Crystal record: Sr4AsBiO (I4mm)

This crystal was modelled from Sr4PBiO (I4mm) by replacing P by As.

How was it computed?
The geometry is from r2SCAN (our DFT code, 500 eV cutoff) under symmetry constraints. Single-point runs followed with the hybrid HSE06 (VASP).

Computing times, on virtual CPUs of a shared AMD EPYC server
Method | k-points | One run
r2SCAN (our DFT code) | 6×6×6 | 54 s on 1 CPU
mBJ (VASP) | 6×6×6 | not given
HSE06 (VASP) | 3×3×3 | not given
HISS (our DFT code) | 3×3×3 | 54 s on 1 CPU
One run is the wall time to compute the 7-atom cell from scratch, at fixed geometry with those k-points, plus any analysis of its bands, orbitals and charges, which differs between methods.

Spin-orbit coupling is left out of the properties listed below, though the crystal holds Bi. For the thermal conductivity, force constants were fitted to randomly displaced supercells, with k-meshes of their own, for the phonons' Boltzmann equation with three-phonon, four-phonon and isotope scattering. The crystal is perfect, ordered and at its 0 K volume, and conduction and scattering by electrons are left out. With r2SCAN or PBEsol, half of about 90 measured crystals came within a fifth and nine in ten within a factor of 2, not counting the softest and most anharmonic, for which no value is given. Heat that tunnels between modes is added, by Wigner's formula. A random alloy can conduct several times less than an ordered one, and tens of times less if its masses differ widely. A learned potential lacks long-range dipole forces, and is typically 10 to 25% from DFT.

Where are the atoms?
The crystal is tetragonal (I4mm). Its primitive cell in fractional coordinates:
a, b, c = 4.909, 4.909, 9.358 Å; α, β, γ = 105.21°, 74.79°, 90°
O 0.1429 0.8571 0.7142
As 0.5325 0.4675 0.935
Sr 0.001 0.999 0.998
Sr 0.3531 0.6469 0.2939
Sr 0.6591 0.8409 0.6818
Sr 0.1591 0.3409 0.6818
Bi 0.8044 0.1956 0.3912

What does the calculation predict?
Property | r2SCAN | HSE06
Band gap (eV) | 1.47 | 1.71
Formation energy (eV/atom) | −1.792 | n/a
Volume per atom (Å³) | 29.92 | n/a
Mean lattice thermal conductivity at 300 K (W/(m K)) | 1.81 | n/a

In r2SCAN the gap is nearly direct; the valence edge is mainly Bi p and As p; the conduction edge is mainly Sr d and Sr s. PBEsol in our DFT code disagrees on the band gap, giving 1.02 eV. LDA in the program GPAW disagrees on the band gap, giving 1.04 eV.

What is known of its stability?
At 0 K, r2SCAN finds no imaginary vibration at the zone centre.